Relaxed structures: AuAsTe

One point defect at a time was put into AuAsTe: As interstitial; Ar interstitial; H interstitial. The perfect cell has 30 atoms. Its lattice was held, and the atoms relaxed.

A neutral As interstitial in AuAsTe (P-1), 30-atom cell, relaxed in PBEsol:
31
Lattice="5.9231 -3.5248 -5.9114 6.9891 6.1306 -0.7443 7.4866 -1.73 6.0358" pbc="T T T"
Te 10.506 -0.121 -4.956
As 7.662 -3.432 -4.738
Au 12.561 3.024 -3.872
Au 8.504 2.889 -3.663
Au 9.635 -2.839 -3.284
Au 12.634 0.176 -3.328
Au 8.522 -0.023 -2.996
Au 4.452 -0.183 -2.894
As 14.711 0.674 -1.999
Te 6.34 3.065 -2.007
Te 10.583 3.177 -1.938
As 10.635 0.481 -1.59
Te 7.639 -2.743 -1.403
Te 11.599 -2.508 -1.415
As 6.435 0.422 -1.45
As 2.356 0.007 -1.319
As 12.579 1.22 0.254
As 14.71 0.136 0.473
Te 12.859 3.955 0.634
As 18.041 0.877 0.707
Te 8.772 3.474 0.686
As 9.638 0.436 1.016
As 5.797 0.65 1.08
Te 13.939 -2.384 1.301
Te 9.859 -2.303 1.397
Au 10.825 3.928 2.448
Au 11.613 0.947 2.498
Au 7.713 0.827 2.681
Au 7.824 -2.081 3.258
As 12.717 4.44 4.043
Te 9.766 0.939 4.436

A neutral Ar interstitial in AuAsTe (P-1), 30-atom cell, relaxed in PBEsol:
31
Lattice="5.9231 -3.5248 -5.9114 6.9891 6.1306 -0.7443 7.4866 -1.73 6.0358" pbc="T T T"
Te 10.045 -0.207 -5.065
As 7.629 -3.361 -4.747
Au 12.584 2.773 -3.917
Au 8.481 2.879 -3.421
Au 9.603 -2.878 -3.259
Au 8.317 -0.018 -2.967
Te 10.708 2.981 -1.961
Ar 13.244 0.188 -1.815
Te 6.286 2.987 -1.772
Te 11.686 -2.69 -1.544
As 6.258 0.242 -1.452
As 10.252 0.388 -1.513
Te 7.604 -2.713 -1.395
As 15.901 1.222 -0.938
Te 12.849 3.613 0.721
As 17.858 0.761 0.799
As 9.8 0.526 0.904
Te 9.158 3.657 0.855
As 5.684 0.194 1.042
As 14.118 0.707 1.029
Te 9.872 -2.218 1.195
Te 13.88 -2.053 1.181
Au 6.66 3.207 1.203
Au 7.707 0.711 2.409
Au 11.84 0.951 2.366
Au 10.98 3.879 2.799
Au 11.853 -1.915 3.011
Au 7.923 -2.121 3.138
Te 9.709 1.081 4.164
As 13.04 4.298 4.155
As 9.863 -1.576 4.608

A neutral H interstitial in AuAsTe (P-1), 30-atom cell, relaxed in PBEsol:
31
Lattice="5.9231 -3.5248 -5.9114 6.9891 6.1306 -0.7443 7.4866 -1.73 6.0358" pbc="T T T"
Te 10.388 -0.167 -5.109
As 7.599 -3.48 -4.693
Au 12.525 2.901 -3.883
Au 8.451 2.818 -3.625
Au 9.615 -2.964 -3.273
Au 12.471 0.004 -3.321
Au 8.501 -0.061 -3.059
Au 4.416 -0.233 -2.915
H 13.794 0.279 -2.071
Te 10.564 3.097 -1.99
Te 6.377 2.965 -1.764
As 10.52 0.398 -1.653
Te 11.685 -2.648 -1.531
As 6.392 0.257 -1.452
Te 7.62 -2.809 -1.361
As 2.317 0.08 -1.365
As 15.191 0.803 -1.344
As 17.962 0.778 0.676
Te 12.824 3.661 0.654
As 9.914 0.417 0.934
Te 8.704 3.49 0.906
As 5.752 0.228 1.034
As 13.951 0.628 0.975
Te 13.927 -2.088 1.242
Te 9.916 -2.281 1.307
Au 7.766 0.725 2.445
Au 11.844 0.913 2.486
Au 10.811 3.823 2.559
Au 7.864 -2.132 3.151
As 12.807 4.302 4.014
Te 9.74 1.052 4.261
